Relaxed structures: C2H6Cl5TaTe

Hydrostatic pressure was applied to C2H6Cl5TaTe. The atoms and the lattice relaxed at each pressure.

C2H6Cl5TaTe (Cmc21), relaxed in r2SCAN+D3(BJ):
{"group": "Cmc2_1", "cell": {"a": 8.104, "b": 12.036, "c": 10.783}, "sites": [["C", "8b", 0.1913, 0.4543, 0.9909], ["Cl", "4a", 0, 0.0227, 0.2429], ["Cl", "4a", 0, 0.1821, 0.9803], ["Cl", "4a", 0, 0.2727, 0.3994], ["Cl", "8b", 0.2152, 0.2652, 0.6909], ["H", "8b", 0.1632, 0.3909, 0.9221], ["H", "8b", 0.1928, 0.0638, 0.5371], ["H", "8b", 0.1933, 0.463, 0.4507], ["Ta", "4a", 0, 0.2098, 0.1941], ["Te", "4a", 0, 0.4508, 0.1267]]}

C2H6Cl5TaTe (Cmc21), relaxed in rVV10:
{"group": "Cmc2_1", "cell": {"a": 8.109, "b": 11.973, "c": 10.713}, "sites": [["C", "8b", 0.194, 0.4566, 0.9896], ["Cl", "4a", 0, 0.0177, 0.2424], ["Cl", "4a", 0, 0.1829, 0.9776], ["Cl", "4a", 0, 0.2718, 0.4046], ["Cl", "8b", 0.2121, 0.2666, 0.6931], ["H", "8b", 0.1633, 0.3934, 0.9196], ["H", "8b", 0.1904, 0.0638, 0.5368], ["H", "8b", 0.1984, 0.4593, 0.45], ["Ta", "4a", 0, 0.2085, 0.1955], ["Te", "4a", 0, 0.4547, 0.1286]]}

C2H6Cl5TaTe (Cmc21), relaxed in r2SCAN+rVV10:
{"group": "Cmc2_1", "cell": {"a": 8.059, "b": 11.979, "c": 10.75}, "sites": [["C", "8b", 0.1922, 0.454, 0.9904], ["Cl", "4a", 0, 0.0216, 0.2434], ["Cl", "4a", 0, 0.1819, 0.9804], ["Cl", "4a", 0, 0.2725, 0.4009], ["Cl", "8b", 0.2138, 0.2649, 0.6915], ["H", "8b", 0.1642, 0.3893, 0.9226], ["H", "8b", 0.1908, 0.063, 0.5369], ["H", "8b", 0.1932, 0.4632, 0.4488], ["Ta", "4a", 0, 0.2097, 0.1948], ["Te", "4a", 0, 0.4514, 0.127]]}

C2H6Cl5TaTe (Cmc21), relaxed in HSE06+D3(BJ):
{"group": "Cmc2_1", "cell": {"a": 8.092, "b": 11.953, "c": 10.696}, "sites": [["C", "8b", 0.1911, 0.454, 0.9907], ["Cl", "4a", 0, 0.0216, 0.2429], ["Cl", "4a", 0, 0.182, 0.9799], ["Cl", "4a", 0, 0.2733, 0.4003], ["Cl", "8b", 0.2158, 0.2653, 0.6918], ["H", "8b", 0.164, 0.3902, 0.9213], ["H", "8b", 0.1932, 0.064, 0.5378], ["H", "8b", 0.1935, 0.4629, 0.45], ["Ta", "4a", 0, 0.2093, 0.1945], ["Te", "4a", 0, 0.4505, 0.1261]]}

C2H6Cl5TaTe (Cmc21), at 1 GPa, relaxed in r2SCAN+D3(BJ):
{"group": "Cmc2_1", "cell": {"a": 7.936, "b": 11.728, "c": 10.514}, "sites": [["C", "8b", 0.1944, 0.4572, 0.9887], ["Cl", "4a", 0, 0.0179, 0.2438], ["Cl", "4a", 0, 0.1834, 0.9783], ["Cl", "4a", 0, 0.2713, 0.4087], ["Cl", "8b", 0.2103, 0.2626, 0.6949], ["H", "8b", 0.1629, 0.3923, 0.9189], ["H", "8b", 0.1874, 0.0627, 0.5355], ["H", "8b", 0.1982, 0.4582, 0.4472], ["Ta", "4a", 0, 0.2104, 0.1973], ["Te", "4a", 0, 0.4562, 0.1284]]}

C2H6Cl5TaTe (Cmc21), at 1 GPa, relaxed in rVV10:
{"group": "Cmc2_1", "cell": {"a": 7.971, "b": 11.708, "c": 10.491}, "sites": [["C", "8b", 0.1962, 0.4591, 0.9878], ["Cl", "4a", 0, 0.0135, 0.2428], ["Cl", "4a", 0, 0.1841, 0.9761], ["Cl", "4a", 0, 0.27, 0.4127], ["Cl", "8b", 0.2082, 0.264, 0.6966], ["H", "8b", 0.1625, 0.3944, 0.917], ["H", "8b", 0.1861, 0.0628, 0.5352], ["H", "8b", 0.2019, 0.4552, 0.4468], ["Ta", "4a", 0, 0.2092, 0.1983], ["Te", "4a", 0, 0.4593, 0.1302]]}

C2H6Cl5TaTe (Cmc21), at 1 GPa, relaxed in r2SCAN+rVV10:
{"group": "Cmc2_1", "cell": {"a": 7.907, "b": 11.694, "c": 10.497}, "sites": [["C", "8b", 0.195, 0.457, 0.9883], ["Cl", "4a", 0, 0.0176, 0.2444], ["Cl", "4a", 0, 0.1833, 0.9786], ["Cl", "4a", 0, 0.2713, 0.4099], ["Cl", "8b", 0.2094, 0.2618, 0.6954], ["H", "8b", 0.1635, 0.3909, 0.9193], ["H", "8b", 0.1859, 0.062, 0.5353], ["H", "8b", 0.1981, 0.4584, 0.4455], ["Ta", "4a", 0, 0.2108, 0.1979], ["Te", "4a", 0, 0.4569, 0.1285]]}

C2H6Cl5TaTe (Cmc21), at 1 GPa, relaxed in HSE06+D3(BJ):
{"group": "Cmc2_1", "cell": {"a": 7.921, "b": 11.658, "c": 10.442}, "sites": [["C", "8b", 0.194, 0.4568, 0.9887], ["Cl", "4a", 0, 0.0169, 0.2438], ["Cl", "4a", 0, 0.1831, 0.978], ["Cl", "4a", 0, 0.2718, 0.4092], ["Cl", "8b", 0.2108, 0.2628, 0.6955], ["H", "8b", 0.1635, 0.3915, 0.9182], ["H", "8b", 0.1878, 0.063, 0.5361], ["H", "8b", 0.1981, 0.4582, 0.4466], ["Ta", "4a", 0, 0.2099, 0.1976], ["Te", "4a", 0, 0.4557, 0.1279]]}

C2H6Cl5TaTe (Cmc21), at 2 GPa, relaxed in r2SCAN+D3(BJ):
{"group": "Cmc2_1", "cell": {"a": 7.829, "b": 11.527, "c": 10.351}, "sites": [["C", "8b", 0.1962, 0.4591, 0.9872], ["Cl", "4a", 0, 0.0151, 0.2445], ["Cl", "4a", 0, 0.1841, 0.9775], ["Cl", "4a", 0, 0.2701, 0.4149], ["Cl", "8b", 0.2074, 0.2601, 0.6977], ["H", "8b", 0.1627, 0.3928, 0.917], ["H", "8b", 0.184, 0.0617, 0.5343], ["H", "8b", 0.201, 0.4552, 0.4444], ["Ta", "4a", 0, 0.2112, 0.1996], ["Te", "4a", 0, 0.4599, 0.1293]]}

C2H6Cl5TaTe (Cmc21), at 2 GPa, relaxed in rVV10:
{"group": "Cmc2_1", "cell": {"a": 7.878, "b": 11.524, "c": 10.346}, "sites": [["C", "8b", 0.1975, 0.461, 0.9865], ["Cl", "4a", 0, 0.011, 0.243], ["Cl", "4a", 0, 0.185, 0.9754], ["Cl", "4a", 0, 0.2686, 0.4182], ["Cl", "8b", 0.2059, 0.2617, 0.6991], ["H", "8b", 0.1618, 0.3953, 0.9152], ["H", "8b", 0.1834, 0.0619, 0.5339], ["H", "8b", 0.2041, 0.4521, 0.4446], ["Ta", "4a", 0, 0.2099, 0.2003], ["Te", "4a", 0, 0.4627, 0.1313]]}

C2H6Cl5TaTe (Cmc21), at 2 GPa, relaxed in r2SCAN+rVV10:
{"group": "Cmc2_1", "cell": {"a": 7.811, "b": 11.498, "c": 10.338}, "sites": [["C", "8b", 0.1965, 0.4591, 0.9869], ["Cl", "4a", 0, 0.0148, 0.2447], ["Cl", "4a", 0, 0.1842, 0.9777], ["Cl", "4a", 0, 0.27, 0.4159], ["Cl", "8b", 0.2068, 0.2594, 0.6982], ["H", "8b", 0.163, 0.3918, 0.9174], ["H", "8b", 0.1829, 0.0609, 0.534], ["H", "8b", 0.2006, 0.4552, 0.4429], ["Ta", "4a", 0, 0.2116, 0.2001], ["Te", "4a", 0, 0.4607, 0.1296]]}

C2H6Cl5TaTe (Cmc21), at 2 GPa, relaxed in HSE06+D3(BJ):
{"group": "Cmc2_1", "cell": {"a": 7.815, "b": 11.452, "c": 10.281}, "sites": [["C", "8b", 0.1956, 0.4589, 0.9873], ["Cl", "4a", 0, 0.0139, 0.244], ["Cl", "4a", 0, 0.1842, 0.977], ["Cl", "4a", 0, 0.2704, 0.4152], ["Cl", "8b", 0.2079, 0.2606, 0.6981], ["H", "8b", 0.1628, 0.3925, 0.9163], ["H", "8b", 0.1845, 0.0621, 0.5348], ["H", "8b", 0.2009, 0.4548, 0.4443], ["Ta", "4a", 0, 0.2105, 0.1998], ["Te", "4a", 0, 0.4595, 0.1291]]}

C2H6Cl5TaTe (Cmc21), at 3 GPa, relaxed in r2SCAN+D3(BJ):
{"group": "Cmc2_1", "cell": {"a": 7.755, "b": 11.366, "c": 10.231}, "sites": [["C", "8b", 0.1972, 0.4607, 0.986], ["Cl", "4a", 0, 0.0131, 0.2446], ["Cl", "4a", 0, 0.1848, 0.9771], ["Cl", "4a", 0, 0.2688, 0.4198], ["Cl", "8b", 0.2056, 0.2579, 0.7], ["H", "8b", 0.1624, 0.3929, 0.916], ["H", "8b", 0.1816, 0.0603, 0.5332], ["H", "8b", 0.2023, 0.4528, 0.4416], ["Ta", "4a", 0, 0.2121, 0.2015], ["Te", "4a", 0, 0.4632, 0.1301]]}

C2H6Cl5TaTe (Cmc21), at 3 GPa, relaxed in rVV10:
{"group": "Cmc2_1", "cell": {"a": 7.806, "b": 11.378, "c": 10.237}, "sites": [["C", "8b", 0.1986, 0.4621, 0.9854], ["Cl", "4a", 0, 0.0092, 0.2433], ["Cl", "4a", 0, 0.1856, 0.9751], ["Cl", "4a", 0, 0.2678, 0.4225], ["Cl", "8b", 0.2042, 0.2596, 0.7011], ["H", "8b", 0.1614, 0.3953, 0.9141], ["H", "8b", 0.1812, 0.0614, 0.533], ["H", "8b", 0.2059, 0.4503, 0.4424], ["Ta", "4a", 0, 0.2107, 0.2021], ["Te", "4a", 0, 0.4655, 0.1319]]}

C2H6Cl5TaTe (Cmc21), at 3 GPa, relaxed in r2SCAN+rVV10:
{"group": "Cmc2_1", "cell": {"a": 7.737, "b": 11.349, "c": 10.219}, "sites": [["C", "8b", 0.1976, 0.4607, 0.9858], ["Cl", "4a", 0, 0.0128, 0.2449], ["Cl", "4a", 0, 0.185, 0.9771], ["Cl", "4a", 0, 0.2689, 0.4204], ["Cl", "8b", 0.205, 0.2575, 0.7002], ["H", "8b", 0.1627, 0.3922, 0.9163], ["H", "8b", 0.1805, 0.0597, 0.5331], ["H", "8b", 0.2019, 0.4528, 0.4407], ["Ta", "4a", 0, 0.2123, 0.2018], ["Te", "4a", 0, 0.4636, 0.1305]]}

C2H6Cl5TaTe (Cmc21), at 3 GPa, relaxed in HSE06+D3(BJ):
{"group": "Cmc2_1", "cell": {"a": 7.74, "b": 11.292, "c": 10.153}, "sites": [["C", "8b", 0.1968, 0.4608, 0.9861], ["Cl", "4a", 0, 0.0119, 0.2441], ["Cl", "4a", 0, 0.1852, 0.9764], ["Cl", "4a", 0, 0.269, 0.4204], ["Cl", "8b", 0.206, 0.2583, 0.7004], ["H", "8b", 0.1621, 0.3934, 0.9147], ["H", "8b", 0.1822, 0.0611, 0.5337], ["H", "8b", 0.203, 0.4519, 0.4422], ["Ta", "4a", 0, 0.2114, 0.2016], ["Te", "4a", 0, 0.4629, 0.1298]]}

C2H6Cl5TaTe (Cmc21), at 4 GPa, relaxed in r2SCAN+D3(BJ):
{"group": "Cmc2_1", "cell": {"a": 7.69, "b": 11.242, "c": 10.135}, "sites": [["C", "8b", 0.1982, 0.4617, 0.9851], ["Cl", "4a", 0, 0.0115, 0.2448], ["Cl", "4a", 0, 0.1854, 0.9769], ["Cl", "4a", 0, 0.2681, 0.4234], ["Cl", "8b", 0.204, 0.2562, 0.7017], ["H", "8b", 0.1622, 0.3929, 0.9151], ["H", "8b", 0.1795, 0.0595, 0.5325], ["H", "8b", 0.2035, 0.4512, 0.4396], ["Ta", "4a", 0, 0.2127, 0.203], ["Te", "4a", 0, 0.4655, 0.1307]]}

C2H6Cl5TaTe (Cmc21), at 4 GPa, relaxed in rVV10:
{"group": "Cmc2_1", "cell": {"a": 7.747, "b": 11.265, "c": 10.142}, "sites": [["C", "8b", 0.1994, 0.4632, 0.9847], ["Cl", "4a", 0, 0.0076, 0.2433], ["Cl", "4a", 0, 0.1863, 0.9745], ["Cl", "4a", 0, 0.2672, 0.4256], ["Cl", "8b", 0.2028, 0.2584, 0.7024], ["H", "8b", 0.1607, 0.396, 0.9129], ["H", "8b", 0.1795, 0.0612, 0.5323], ["H", "8b", 0.2075, 0.4484, 0.4414], ["Ta", "4a", 0, 0.211, 0.2032], ["Te", "4a", 0, 0.4673, 0.1328]]}

C2H6Cl5TaTe (Cmc21), at 4 GPa, relaxed in r2SCAN+rVV10:
{"group": "Cmc2_1", "cell": {"a": 7.676, "b": 11.228, "c": 10.124}, "sites": [["C", "8b", 0.1986, 0.4617, 0.9849], ["Cl", "4a", 0, 0.0114, 0.2451], ["Cl", "4a", 0, 0.1855, 0.9769], ["Cl", "4a", 0, 0.2683, 0.424], ["Cl", "8b", 0.2035, 0.2558, 0.7019], ["H", "8b", 0.1626, 0.3921, 0.9155], ["H", "8b", 0.1784, 0.0589, 0.5324], ["H", "8b", 0.2032, 0.4512, 0.4386], ["Ta", "4a", 0, 0.2129, 0.2033], ["Te", "4a", 0, 0.4659, 0.131]]}

C2H6Cl5TaTe (Cmc21), at 4 GPa, relaxed in HSE06+D3(BJ):
{"group": "Cmc2_1", "cell": {"a": 7.674, "b": 11.163, "c": 10.057}, "sites": [["C", "8b", 0.1978, 0.462, 0.9852], ["Cl", "4a", 0, 0.0103, 0.2443], ["Cl", "4a", 0, 0.1858, 0.9762], ["Cl", "4a", 0, 0.2682, 0.4242], ["Cl", "8b", 0.2044, 0.2565, 0.7022], ["H", "8b", 0.1617, 0.3936, 0.9136], ["H", "8b", 0.1802, 0.0605, 0.5329], ["H", "8b", 0.2045, 0.45, 0.4403], ["Ta", "4a", 0, 0.2121, 0.2032], ["Te", "4a", 0, 0.4654, 0.1304]]}
